Computed properties of VRuPtPd (Pmmm)

This crystal was derived from TaRuPtPd (Pmmm) by replacing Ta by V.

Method
We optimised the atoms and lattice with plane-wave r2SCAN in our DFT code, keeping the symmetry. For comparison we relaxed it with the hybrid HSE06 (our DFT code) and PBEsol (our DFT code).

Computing times, on virtual CPUs of a shared Intel Xeon server
Method | k-points | One run
r2SCAN (our DFT code) | 11×11×10 | 82 s on 1 CPU
PBEsol (our DFT code) | 11×11×10 | 75 s on 1 CPU
SCAN (VASP) | 11×11×10 | not given
TM (VASP) | 11×11×10 | not given
HSE06 (our DFT code) | 9×9×8 | 60 s on 4 CPUs
RPA@r2SCAN (VASP) | n/a | not given
One run is the wall time to compute the 4-atom cell from scratch, at fixed geometry with those k-points, plus any analysis of its bands, orbitals and charges, which differs between methods. The RPA's time for a cell covers about twenty starts of its program, on the primitive cell and several k-meshes, which count as one run.

A machine-learned potential finds that this structure, once disturbed, distorts and gains at least 10 meV per atom. HSE06 tends to make a metal's bands too wide and its moments too large, so a GGA is often nearer to measurement. The density of states is a broadened average over interpolated bands, and can be 20% or more from the value at the Fermi level itself.

Structure
Orthorhombic, Pmmm (No. 47), with a = 3.740 Å, b = 3.799 Å, c = 3.952 Å
Ru 1f (1/2, 1/2, 0)
Pd 1g (0, 1/2, 1/2)
V 1a (0, 0, 0)
Pt 1d (1/2, 0, 1/2)

Properties
Property | r2SCAN | HSE06 | PBEsol
Formation energy (eV/atom) | −0.268 | −0.302 | −0.268
Volume per atom (Å³) | 14.03 | 13.83 | 13.81
Bulk modulus (GPa) | n/a | n/a | 275
Density of states at E_F (states/eV per atom) | 0.92 | 0.64 | 0.98
Shear modulus (GPa) | n/a | n/a | 144
Debye temperature from elasticity (K) | n/a | n/a | 448

It has no band gap in r2SCAN, and the states at the Fermi level are mainly V d and Ru d. It has none in HSE06 either.

Stability
At 0 K, r2SCAN finds no imaginary vibration at the zone centre, though the machine-learned potential PET-MAD-S 1.6 finds it unstable, with imaginary vibration in a supercell of 32 atoms (down to 66i cm⁻¹). The RPA's numerical error is about 5 meV per atom in a crystal with a clear gap and 15 in one without, or at times three times that, so it doesn't resolve smaller differences. In RPA@r2SCAN (VASP), at the r2SCAN geometry, this crystal's formation energy from the elements is −0.288 eV/atom.